Relaxed structures: AlBN2

Shear strain was applied to AlBN2 between [100] and [001]. The strain is the decrease of the right angle between them, in hundredths of a radian. Indices refer to the conventional cell of the ordered crystal (P-4m2). On the cubic axes of the simpler crystal in which B and Al aren't told apart, [001] is of the type <100> and [100] is of the type <110>. Only the atoms relaxed in the strained cells.

AlBN2 (P-4m2), +1.2% shear strain between [100] and [001], relaxed in PBEsol (VASP):
{"group": "Pm", "cell": {"a": 2.796, "b": 2.796, "c": 4.126, "beta": 90.69}, "sites": [["Al", "1a", 0.0034, 0, 0], ["B", "1b", 0.4984, 0.5, 0.5], ["N", "1a", 0.5002, 0, 0.7091], ["N", "1b", 0.9981, 0.5, 0.2908]]}

AlBN2 (P-4m2), +2.4% shear strain between [100] and [001], relaxed in PBEsol (VASP):
{"group": "Pm", "cell": {"a": 2.796, "b": 2.796, "c": 4.126, "beta": 91.38}, "sites": [["Al", "1a", 0.0068, 0, 0.0001], ["B", "1b", 0.4967, 0.5, 0.5001], ["N", "1a", 0.5004, 0, 0.7091], ["N", "1b", 0.9962, 0.5, 0.2907]]}

AlBN2 (P-4m2), +3.6% shear strain between [100] and [001], relaxed in PBEsol (VASP):
{"group": "Pm", "cell": {"a": 2.796, "b": 2.796, "c": 4.127, "beta": 92.06}, "sites": [["Al", "1a", 0.0102, 0, 0.0002], ["B", "1b", 0.495, 0.5, 0.5002], ["N", "1a", 0.5006, 0, 0.709], ["N", "1b", 0.9942, 0.5, 0.2905]]}
